Computed properties of Au3Cu2Ag (C2/m)

Au3Cu2Ag was built from AuCu (P4/mmm) by replacing 33.3% of the Cu by Ag in an ordered pattern.

Structure relaxed by PBEsol in our DFT code. Relaxed separately: the hybrid HSE06 (our DFT code), the machine-learned potential PET-MAD-S 1.6 and r2SCAN (our DFT code).

Computing times, on virtual CPUs of a shared AMD EPYC server
Method | k-points | One run
PBEsol (our DFT code) | 15×15×10 | 85 s on 2 CPUs
MS1 (VASP) | 15×15×10 | not given
r2SCAN (our DFT code) | 15×15×10 | 82 s on 2 CPUs
HSEsol (our DFT code) | 12×12×8 | 48 s on 16 CPUs
HSE06 (our DFT code) | 12×12×8 | 64 s on 16 CPUs
PET-MAD-S 1.6 | n/a | under 1 s on 1 CPU
One run is the wall time to compute the 6-atom cell from scratch, at fixed geometry with those k-points, plus any analysis of its bands, orbitals and charges, which differs between methods.

HSE06 tends to make a metal's bands too wide and its moments too large, so a GGA is often nearer to measurement. The density of states is a broadened average over interpolated bands, and can be 20% or more from the value at the Fermi level itself.

Property | PBEsol | HSE06 | PET-MAD-S 1.6 | r2SCAN
Formation energy (eV/atom) | −0.027 | −0.053 | −0.014 | −0.029
Volume per atom (Å³) | 15.14 | 15.80 | 15.66 | 15.56
Bulk modulus (GPa) | 161 | n/a | 121 | 144
Density of states within 0.4 eV of E_F (states/eV per atom) | 0.27 | 0.22 | n/a | 0.26
Shear modulus (GPa) | 36 | n/a | 29 | 28
Debye temperature from elasticity (K) | 210 | n/a | 190 | 186

It has no band gap in PBEsol. It has none in HSEsol or HSE06 either.

At 0 K, PBEsol finds no imaginary vibration at the zone centre.

{"space_group": "C2/m (No. 12)", "abc_angstrom": [8.721, 3.899, 5.577], "angles": [90, 106.62, 90], "sites": [["Ag", "2a", 0, 0, 0], ["Cu", "4i", 0.3295, 0, 0.6595], ["Au", "4i", 0.3302, 0, 0.1769], ["Au", "2c", 0, 0, 0.5]]}